Computed properties of LuBi3Mo4N12 (C2)

LuBi3Mo4N12 was derived from YMoN3 (C2/c) by replacing 75% of the Y by Bi in an ordered pattern, then replacing Y by Lu.

Method
VASP relaxed the cell in HSE06, with PBE PAW potentials (N, Mo_sv, Lu, Bi_d), a 520 eV cutoff, Gaussian smearing of 0.02 eV, 25% exact exchange screened at 0.2 1/Å, and energies, forces and stresses corrected to twice the k-points along each axis by r2SCAN's change. A copy was also relaxed with r2SCAN (VASP).

Computing times, on virtual CPUs of a shared Intel Xeon server
Method | k-points | One run
HSE06 (VASP) | 2×2×2 | 11 min on 16 CPUs
r2SCAN (VASP) | 3×3×3 | 7.2 min on 2 CPUs
B3PW91 (VASP) | 2×2×2 | 6.4 min on 16 CPUs
One run is the wall time to compute the 20-atom cell from scratch, at fixed geometry with those k-points, plus any analysis of its bands, orbitals and charges, which differs between methods. Semilocal runs correct the energies, forces and stresses of HSE06 (VASP) for a coarse k-mesh, and a single run's time leaves them out.

Spin-orbit coupling is left out of the properties listed below, though the crystal holds Bi. The HSE06 k-mesh is coarse, which can put its gap about 0.1 eV off.

Structure
The crystal is monoclinic (C2). Its primitive cell in extended XYZ format, in Å:
20
Lattice="5.4251 -4.9079 0.1351 5.4251 4.9079 0.1351 -2.0564 0 5.8063" pbc="T T T"
N 5.318 -3.781 3.882
N 8.966 -1.028 2.202
N 2.448 -3.781 5.098
N 0.856 -1.028 0.972
N 6.526 -2.412 1.053
N 2.278 2.378 5.065
N 3.296 -2.412 2.12
N 5.487 2.378 3.914
N 6.163 -0.279 3.116
N 2.695 0.263 2.991
N 1.603 -0.279 5.864
N 7.127 0.263 0.183
Lu 4.911 -3.987 1.587
Bi 3.883 3.918 4.49
Bi 4.911 2.18 1.587
Bi 3.883 -2.181 4.49
Mo 7.17 -0.879 1.645
Mo 1.62 0.866 4.403
Mo 2.652 -0.879 1.529
Mo 6.146 0.866 4.577

Properties
Method | Band gap (eV) | Formation energy (eV/atom) | Volume per atom (Å³)
HSE06 | 1.75 | −0.117 | 15.60
r2SCAN | 1.23 | −0.286 | 15.59

In HSE06 the gap is indirect; the valence edge is mainly N p.

Stability
At 0 K, the machine-learned potential PET-OMAD-S finds no imaginary vibration in a supercell of 40 atoms.